Crystal record: Zr2O2TeS (Imma)

This crystal was derived from ZrOTe (P4/nmm) by replacing 50% of the Te by S in an ordered pattern.

How was it computed?
The geometry is from HSE06+D3 (VASP, 520 eV cutoff) under symmetry constraints. Values from r2SCAN+D3(BJ) (VASP) and the machine-learned potential MACE-MPA-0+D3(BJ) follow a separate relaxation.

Computing times, on virtual CPUs of a shared AMD EPYC server
Method | k-points | One run
HSE06+D3 (VASP) | 3×3×3 | 7.5 min on 16 CPUs
r2SCAN+D3(BJ) (VASP) | 5×5×5 | 3.7 min on 2 CPUs
r2SCAN (VASP) | 5×5×5 | 4.9 min on 2 CPUs
TASK (VASP) | 5×5×5 | 5.3 min on 1 CPU
B1WC (VASP) | 3×3×3 | 5.6 min on 16 CPUs
MACE-MPA-0+D3(BJ) | n/a | under 1 s on 1 CPU
One run is the wall time to compute the 12-atom cell from scratch, at fixed geometry with those k-points, plus any analysis of its bands, orbitals and charges, which differs between methods. Semilocal runs correct the energies, forces and stresses of HSE06+D3 (VASP) and B1WC (VASP) for a coarse k-mesh, and a single run's time leaves them out.

Spin-orbit coupling is left out of the properties listed below, though the crystal holds Te. The formation energy's elemental references include the S8 molecule. HSE06+D3 (VASP): In tests on layered crystals, this functional mostly had a layer's own lattice within 1%, but put the layers 2 to 3% too far apart. The HSE06+D3 k-mesh is coarse, which can put its gap about 0.05 eV off.

Where are the atoms?
The crystal is orthorhombic (Imma). Its primitive cell in POSCAR format:
Zr2O2TeS
1.0
-3.5192 3.5192 0
-3.5147 -3.5147 0
3.517 -0.0022 8.9554
O Zr Te S
4 4 2 2
Direct
0.0039 0 0
0.4961 0.5 0
0.0039 0.5 0
0.4961 0 0
0.8179 0.8179 0.1358
0.3205 0.3205 0.141
0.6821 0.1821 0.8642
0.1795 0.6795 0.859
0.0846 0.0846 0.6691
0.4154 0.9154 0.3309
0.6127 0.6127 0.7254
0.8873 0.3873 0.2746

What does the calculation predict?
Band gap (eV): HSE06+D3 gives 1.79, r2SCAN+D3(BJ) gives 1.32
Formation energy (eV/atom): r2SCAN+D3(BJ) gives −2.607, MACE-MPA-0+D3(BJ) gives −2.398
Volume per atom (Å³): HSE06+D3 gives 18.46, r2SCAN+D3(BJ) gives 18.36, MACE-MPA-0+D3(BJ) gives 17.23
Harmonic-mean electron mass (m_e): r2SCAN+D3(BJ) gives 0.420

In HSE06+D3 the gap is direct in this ordered cell; the valence edge is mainly Te p and S p; the conduction edge is mainly Zr d.

What is known of its stability?
At 0 K, MACE-MPA-0+D3(BJ) finds almost no stiffness against one strain.